Orthorhombic RuMoSi4 from first principles

RuMoSi4 was modelled from WMoSi4 (Cmme; itself made from WSi2 by substitution) by replacing W by Nb, then replacing Nb by Ru.

How was it computed?
We optimised the atoms and lattice with plane-wave PBE in GPAW, keeping the symmetry. For comparison we relaxed it with the machine-learned potential MACE-MPA-0.

Computing times, on virtual CPUs of a shared server
Method | k-points | One run
PBE (GPAW) | 8×8×3 | 3.9 min on 4 CPUs
r2SCAN (VASP) | 8×8×3 | not given
MACE-MPA-0 | n/a | under 1 s on 1 CPU
One run is the wall time to compute the 12-atom cell from scratch, at fixed geometry with those k-points, plus any analysis of its bands, orbitals and charges, which differs between methods.

The density of states is a broadened average over interpolated bands, and can be 20% or more from the value at the Fermi level itself.

Where are the atoms?
The crystal is orthorhombic (Cmme). Its primitive cell in POSCAR format:
RuMoSi4
1.0
2.2657 -3.8852 0
2.2657 3.8852 0
0 0 9.1944
Si Mo Ru
8 2 2
Direct
0.0866 0.9134 0.6212
0.4134 0.5866 0.6212
0.5838 0.4162 0.8772
0.9162 0.0838 0.8772
0.0838 0.9162 0.1228
0.4162 0.5838 0.1228
0.5866 0.4134 0.3788
0.9134 0.0866 0.3788
0.25 0.75 0.8741
0.75 0.25 0.1259
0.75 0.25 0.6479
0.25 0.75 0.3521

What does the calculation predict?
Property | PBE | MACE-MPA-0
Formation energy (eV/atom) | −0.389 | −0.416
Volume per atom (Å³) | 13.49 | 13.12
Bulk modulus (GPa) | n/a | 209
Density of states within 0.4 eV of E_F (states/eV per atom) | 0.18 | n/a

It has no band gap in PBE, and the states at the Fermi level are mainly Ru d and Mo d.

What is known of its stability?
At 0 K, MACE-MPA-0 finds it unstable, with imaginary vibration in a supercell of 48 atoms (down to 31i cm⁻¹).